Relaxed structures: ZrTiO4

Biaxial strain was applied to ZrTiO4 in the (010) plane. Positive strain is tensile. Indices refer to the conventional cell of the ordered crystal (C2/m). The atoms and the rest of the lattice relaxed, so that the only stress is the imposed one.

ZrTiO4 (C2/m), relaxed in PBEsol:
{"group": "C2/m", "cell": {"a": 12.703, "b": 3.864, "c": 6.764, "beta": 107.04}, "sites": [["O", "4i", 0.0623, 0, 0.3793], ["O", "4i", 0.1299, 0, 0.028], ["O", "4i", 0.1515, 0.5, 0.7212], ["O", "4i", 0.2326, 0.5, 0.352], ["Ti", "4i", 0.1928, 0, 0.2959], ["Zr", "4i", 0.105, 0, 0.719]]}

ZrTiO4 (C2/m), -0.75% biaxial strain in the (010) plane, relaxed in PBEsol:
{"group": "C2/m", "cell": {"a": 12.608, "b": 3.887, "c": 6.713, "beta": 107.04}, "sites": [["O", "4i", 0.0626, 0, 0.3794], ["O", "4i", 0.1294, 0, 0.0287], ["O", "4i", 0.1504, 0.5, 0.7208], ["O", "4i", 0.2322, 0.5, 0.3518], ["Ti", "4i", 0.194, 0, 0.2976], ["Zr", "4i", 0.1053, 0, 0.7196]]}

ZrTiO4 (C2/m), -0.75% biaxial strain in the (010) plane, relaxed in r2SCAN:
{"group": "C2/m", "cell": {"a": 12.645, "b": 3.893, "c": 6.743, "beta": 107.06}, "sites": [["O", "4i", 0.0628, 0, 0.3799], ["O", "4i", 0.1293, 0, 0.0293], ["O", "4i", 0.1505, 0.5, 0.7211], ["O", "4i", 0.2322, 0.5, 0.3515], ["Ti", "4i", 0.1936, 0, 0.2972], ["Zr", "4i", 0.105, 0, 0.7208]]}

ZrTiO4 (C2/m), +0.75% biaxial strain in the (010) plane, relaxed in PBEsol:
{"group": "C2/m", "cell": {"a": 12.798, "b": 3.842, "c": 6.815, "beta": 107.04}, "sites": [["O", "4i", 0.0621, 0, 0.3793], ["O", "4i", 0.1301, 0, 0.0273], ["O", "4i", 0.1527, 0.5, 0.7218], ["O", "4i", 0.2328, 0.5, 0.3518], ["Ti", "4i", 0.1916, 0, 0.2939], ["Zr", "4i", 0.1047, 0, 0.7184]]}

ZrTiO4 (C2/m), +0.75% biaxial strain in the (010) plane, relaxed in r2SCAN:
{"group": "C2/m", "cell": {"a": 12.836, "b": 3.849, "c": 6.845, "beta": 107.06}, "sites": [["O", "4i", 0.0623, 0, 0.3797], ["O", "4i", 0.1299, 0, 0.028], ["O", "4i", 0.1526, 0.5, 0.722], ["O", "4i", 0.2325, 0.5, 0.3512], ["Ti", "4i", 0.1912, 0, 0.2935], ["Zr", "4i", 0.1044, 0, 0.7197]]}

ZrTiO4 (C2/m), +1.5% biaxial strain in the (010) plane, relaxed in PBEsol:
{"group": "C2/m", "cell": {"a": 12.893, "b": 3.82, "c": 6.865, "beta": 107.04}, "sites": [["O", "4i", 0.0619, 0, 0.3793], ["O", "4i", 0.1301, 0, 0.0265], ["O", "4i", 0.1538, 0.5, 0.7226], ["O", "4i", 0.2328, 0.5, 0.3512], ["Ti", "4i", 0.1904, 0, 0.2917], ["Zr", "4i", 0.1043, 0, 0.7178]]}

ZrTiO4 (C2/m), +1.5% biaxial strain in the (010) plane, relaxed in r2SCAN:
{"group": "C2/m", "cell": {"a": 12.932, "b": 3.826, "c": 6.896, "beta": 107.06}, "sites": [["O", "4i", 0.062, 0, 0.3796], ["O", "4i", 0.1298, 0, 0.0272], ["O", "4i", 0.1537, 0.5, 0.7228], ["O", "4i", 0.2324, 0.5, 0.3505], ["Ti", "4i", 0.19, 0, 0.2914], ["Zr", "4i", 0.1041, 0, 0.7191]]}

ZrTiO4 (C2/m), +1.5% biaxial strain in the (010) plane, other dimensions held, relaxed in PBEsol:
{"group": "C2/m", "cell": {"a": 12.893, "b": 3.864, "c": 6.865, "beta": 107.04}, "sites": [["O", "4i", 0.0619, 0, 0.3782], ["O", "4i", 0.1323, 0, 0.0266], ["O", "4i", 0.1524, 0.5, 0.7195], ["O", "4i", 0.2331, 0.5, 0.3508], ["Ti", "4i", 0.1914, 0, 0.2922], ["Zr", "4i", 0.105, 0, 0.7167]]}

ZrTiO4 (C2/m), +1.5% biaxial strain in the (010) plane, other dimensions held, relaxed in r2SCAN:
{"group": "C2/m", "cell": {"a": 12.932, "b": 3.871, "c": 6.896, "beta": 107.06}, "sites": [["O", "4i", 0.0621, 0, 0.3786], ["O", "4i", 0.1319, 0, 0.0272], ["O", "4i", 0.1524, 0.5, 0.7198], ["O", "4i", 0.2328, 0.5, 0.35], ["Ti", "4i", 0.191, 0, 0.2917], ["Zr", "4i", 0.1048, 0, 0.718]]}
